Crystal record: TiTa2Ru (Immm)

TiTa2Ru was modelled from TiV2Ru (Immm) by replacing V by Ta.

Method
The geometry is from r2SCAN (500 eV cutoff) under symmetry constraints. Values from the hybrid HSE06 follow a separate relaxation.

Computing times, on virtual CPUs of a shared AMD EPYC server
Method | k-points | One run
r2SCAN | 13×13×13 | 91 s on 1 CPU
r2SCAN+rVV10 | 13×13×13 | 47 s on 1 CPU
HSE06 | 11×11×11 | 40 s on 8 CPUs
HSE12s | 11×11×11 | 48 s on 8 CPUs
One run is the wall time to compute the 4-atom cell from scratch, at fixed geometry with those k-points, plus any analysis of its bands, orbitals and charges, which differs between methods.

The plasma energy is the unscreened one, from the bands' slopes on the Fermi surface, which was sampled on a fine grid of its own, and not on the k-mesh. It is not the plasmon's energy, which is shifted by transitions between bands. Among metals that have been measured, Drude fits to optical data mostly come within 10% of such values for simple and noble metals. They are up to about 40% lower for transition metals and their compounds, and lower still for strongly correlated ones. The mean over directions is a root mean square. Spin-orbit coupling can matter with Ta: in tests on metals with 5d elements, it lowered the plasma energy by 5% typically and 17% at most. The resistivity is only the part that phonons cause in a perfect, ordered crystal, by the Boltzmann equation with harmonic phonons and no thermal expansion. In tests, half of 74 compounds measured 1.1 to 2 times r2SCAN's value, or 1.2 to 2.1 times PBEsol's, in part from their defects. A quarter measured more, carbides often several times as much, and a few about a third less than was computed. Spin-orbit coupling is left out, and can matter with Ta: in tests with Ta, W, Re, Ir and Pt, leaving it out put the resistivity 4 to 36% low. The mean over directions is the inverse of the mean conductivity, and is near a polycrystal's value. HSE06 tends to make a metal's bands too wide and its moments too large, so a GGA is often nearer to measurement.

Structure
{"space_group": "Immm (No. 71)", "abc_angstrom": [3.174, 4.444, 9.266], "angles": [90, 90, 90], "sites": [["Ti", "2a", 0, 0, 0], ["Ta", "4j", 0, 0.5, 0.2407], ["Ru", "2c", 0, 0, 0.5]]}

Properties
Formation energy (eV/atom): r2SCAN gives −0.366, HSE06 gives −0.442
Volume per atom (Å³): r2SCAN gives 16.34, HSE06 gives 16.25
Resistivity from phonons at 300 K (mean over directions), in μΩ cm: r2SCAN gives 9.40
Drude plasma energy (mean over directions), in eV: r2SCAN gives 5.49

It has no band gap in r2SCAN, and the states at the Fermi level are mainly Ta d and Ti d. It has none in HSE06 or HSE12s either.

Stability
At 0 K, r2SCAN finds no imaginary vibration in a supercell of 500 atoms.